HfSn2S3Se3 (Cm)

HfSn2S3Se3 was built from ZrSn2S3Se3 (Cm; itself made from SnS2 by substitution) by replacing Zr by Hf.

How was it computed?
The geometry is from r2SCAN+rVV10 (VASP, 500 eV cutoff) under symmetry constraints. Single-point runs followed with the hybrid HSE06 (VASP). Values from rev-vdW-DF2 (VASP) follow a separate relaxation.

Computing times, on virtual CPUs of a shared Intel Xeon server
Method | k-points | One run
r2SCAN+rVV10 (VASP) | 8×5×8 | not given
rev-vdW-DF2 (VASP) | 8×5×8 | not given
GLLB-SC (GPAW) | 8×5×8 | 3.8 min on 6 CPUs
HSE06 (VASP) | 4×3×4 | not given
One run is the wall time to compute the 9-atom cell from scratch, at fixed geometry with those k-points, plus any analysis of its bands, orbitals and charges, which differs between methods.

The formation energy's elemental references include the S8 molecule.

Where are the atoms?
The crystal is monoclinic (Cm). Its primitive cell in POSCAR format:
HfSn2S3Se3
1.0
0 3.7223 0
0.0511 0 6.1146
9.7445 -1.8612 0.0856
S Se Hf Sn
3 3 1 2
Direct
0.4432 0.2498 0.8864
0.7768 0.2333 0.5537
0.1129 0.2434 0.2258
0.8942 0.7513 0.7885
0.2222 0.7358 0.4443
0.5518 0.7581 0.1036
0.0009 0.0368 0.0018
0.3324 0.9953 0.6649
0.6655 0.9961 0.331

Hf has 3 S at 2.52 to 2.54 and 3 Se at 2.70 to 2.74 Å; Sn has 3 S at 2.59 to 2.68 and 3 Se at 2.66 to 2.69 Å.

What does the calculation predict?
Band gap (eV): r2SCAN+rVV10 gives 0.68, HSE06 gives 1.12, rev-vdW-DF2 gives 0.27
Formation energy (eV/atom): r2SCAN+rVV10 gives −0.867, rev-vdW-DF2 gives −0.751
Volume per atom (Å³): r2SCAN+rVV10 gives 24.64, rev-vdW-DF2 gives 24.59
Harmonic-mean electron mass (m_e): r2SCAN+rVV10 gives 0.697
Harmonic-mean hole mass (m_e): r2SCAN+rVV10 gives 0.51

In r2SCAN+rVV10 the gap is indirect; the valence edge is mainly Se p and S p.